Relaxed structures: WMoSe3Te

Biaxial strain was applied to WMoSe3Te in the (0001) plane. Positive strain is tensile. The atoms and the rest of the lattice relaxed, so that the only stress is the imposed one.

WMoSe3Te (P3m1), -1.2% biaxial strain in the (0001) plane, relaxed in r2SCAN+D3(BJ) (VASP):
{"group": "P3m1", "cell": {"a": 3.316, "c": 26.777}, "sites": [["Mo", "1a", 0, 0, 0.6252], ["Mo", "1b", "1/3", "2/3", 0.8666], ["Se", "1a", 0, 0, 0.4447], ["Se", "1a", 0, 0, 0.8054], ["Se", "1b", "1/3", "2/3", 0.063], ["Se", "1b", "1/3", "2/3", 0.1869], ["Se", "1b", "1/3", "2/3", 0.5635], ["Se", "1b", "1/3", "2/3", 0.6869], ["Te", "1a", 0, 0, 0.3122], ["Te", "1a", 0, 0, 0.9374], ["W", "1a", 0, 0, 0.1249], ["W", "1b", "1/3", "2/3", 0.3832]]}

WMoSe3Te (P3m1), -1.2% biaxial strain in the (0001) plane, relaxed in PBE+D3(BJ) (VASP):
{"group": "P3m1", "cell": {"a": 3.292, "c": 26.146}, "sites": [["Mo", "1a", 0, 0, 0.6252], ["Mo", "1b", "1/3", "2/3", 0.8673], ["Se", "1a", 0, 0, 0.4464], ["Se", "1a", 0, 0, 0.8039], ["Se", "1b", "1/3", "2/3", 0.0606], ["Se", "1b", "1/3", "2/3", 0.1893], ["Se", "1b", "1/3", "2/3", 0.5614], ["Se", "1b", "1/3", "2/3", 0.6892], ["Te", "1a", 0, 0, 0.3088], ["Te", "1a", 0, 0, 0.9405], ["W", "1a", 0, 0, 0.1249], ["W", "1b", "1/3", "2/3", 0.3825]]}

WMoSe3Te (P3m1), -2.4% biaxial strain in the (0001) plane, relaxed in r2SCAN+D3(BJ) (VASP):
{"group": "P3m1", "cell": {"a": 3.276, "c": 26.924}, "sites": [["Mo", "1a", 0, 0, 0.6252], ["Mo", "1b", "1/3", "2/3", 0.8667], ["Se", "1a", 0, 0, 0.4449], ["Se", "1a", 0, 0, 0.8053], ["Se", "1b", "1/3", "2/3", 0.0628], ["Se", "1b", "1/3", "2/3", 0.1872], ["Se", "1b", "1/3", "2/3", 0.5633], ["Se", "1b", "1/3", "2/3", 0.6871], ["Te", "1a", 0, 0, 0.3119], ["Te", "1a", 0, 0, 0.9377], ["W", "1a", 0, 0, 0.125], ["W", "1b", "1/3", "2/3", 0.3831]]}

WMoSe3Te (P3m1), -2.4% biaxial strain in the (0001) plane, relaxed in PBE+D3(BJ) (VASP):
{"group": "P3m1", "cell": {"a": 3.252, "c": 26.279}, "sites": [["Mo", "1a", 0, 0, 0.6252], ["Mo", "1b", "1/3", "2/3", 0.8674], ["Se", "1a", 0, 0, 0.4466], ["Se", "1a", 0, 0, 0.8037], ["Se", "1b", "1/3", "2/3", 0.0603], ["Se", "1b", "1/3", "2/3", 0.1896], ["Se", "1b", "1/3", "2/3", 0.5611], ["Se", "1b", "1/3", "2/3", 0.6894], ["Te", "1a", 0, 0, 0.3085], ["Te", "1a", 0, 0, 0.9409], ["W", "1a", 0, 0, 0.125], ["W", "1b", "1/3", "2/3", 0.3824]]}

WMoSe3Te (P3m1), -3.6% biaxial strain in the (0001) plane, relaxed in r2SCAN+D3(BJ) (VASP):
{"group": "P3m1", "cell": {"a": 3.236, "c": 27.074}, "sites": [["Mo", "1a", 0, 0, 0.6252], ["Mo", "1b", "1/3", "2/3", 0.8667], ["Se", "1a", 0, 0, 0.445], ["Se", "1a", 0, 0, 0.8051], ["Se", "1b", "1/3", "2/3", 0.0626], ["Se", "1b", "1/3", "2/3", 0.1874], ["Se", "1b", "1/3", "2/3", 0.5631], ["Se", "1b", "1/3", "2/3", 0.6873], ["Te", "1a", 0, 0, 0.3115], ["Te", "1a", 0, 0, 0.938], ["W", "1a", 0, 0, 0.125], ["W", "1b", "1/3", "2/3", 0.383]]}

WMoSe3Te (P3m1), -3.6% biaxial strain in the (0001) plane, relaxed in PBE+D3(BJ) (VASP):
{"group": "P3m1", "cell": {"a": 3.212, "c": 26.418}, "sites": [["Mo", "1a", 0, 0, 0.6252], ["Mo", "1b", "1/3", "2/3", 0.8674], ["Se", "1a", 0, 0, 0.4468], ["Se", "1a", 0, 0, 0.8036], ["Se", "1b", "1/3", "2/3", 0.0601], ["Se", "1b", "1/3", "2/3", 0.1898], ["Se", "1b", "1/3", "2/3", 0.5609], ["Se", "1b", "1/3", "2/3", 0.6896], ["Te", "1a", 0, 0, 0.3081], ["Te", "1a", 0, 0, 0.9412], ["W", "1a", 0, 0, 0.125], ["W", "1b", "1/3", "2/3", 0.3824]]}

WMoSe3Te (P3m1), -3.6% biaxial strain in the (0001) plane, other dimensions held, relaxed in r2SCAN+D3(BJ) (VASP):
{"group": "P3m1", "cell": {"a": 3.236, "c": 26.646}, "sites": [["Mo", "1a", 0, 0, 0.6252], ["Mo", "1b", "1/3", "2/3", 0.8668], ["Se", "1a", 0, 0, 0.446], ["Se", "1a", 0, 0, 0.8043], ["Se", "1b", "1/3", "2/3", 0.0616], ["Se", "1b", "1/3", "2/3", 0.1882], ["Se", "1b", "1/3", "2/3", 0.5622], ["Se", "1b", "1/3", "2/3", 0.6881], ["Te", "1a", 0, 0, 0.3106], ["Te", "1a", 0, 0, 0.939], ["W", "1a", 0, 0, 0.1249], ["W", "1b", "1/3", "2/3", 0.3831]]}

WMoSe3Te (P3m1), -3.6% biaxial strain in the (0001) plane, other dimensions held, relaxed in PBE+D3(BJ) (VASP):
{"group": "P3m1", "cell": {"a": 3.212, "c": 26.017}, "sites": [["Mo", "1a", 0, 0, 0.6253], ["Mo", "1b", "1/3", "2/3", 0.8672], ["Se", "1a", 0, 0, 0.4479], ["Se", "1a", 0, 0, 0.8025], ["Se", "1b", "1/3", "2/3", 0.0591], ["Se", "1b", "1/3", "2/3", 0.1906], ["Se", "1b", "1/3", "2/3", 0.5601], ["Se", "1b", "1/3", "2/3", 0.6905], ["Te", "1a", 0, 0, 0.3074], ["Te", "1a", 0, 0, 0.9419], ["W", "1a", 0, 0, 0.1249], ["W", "1b", "1/3", "2/3", 0.3826]]}
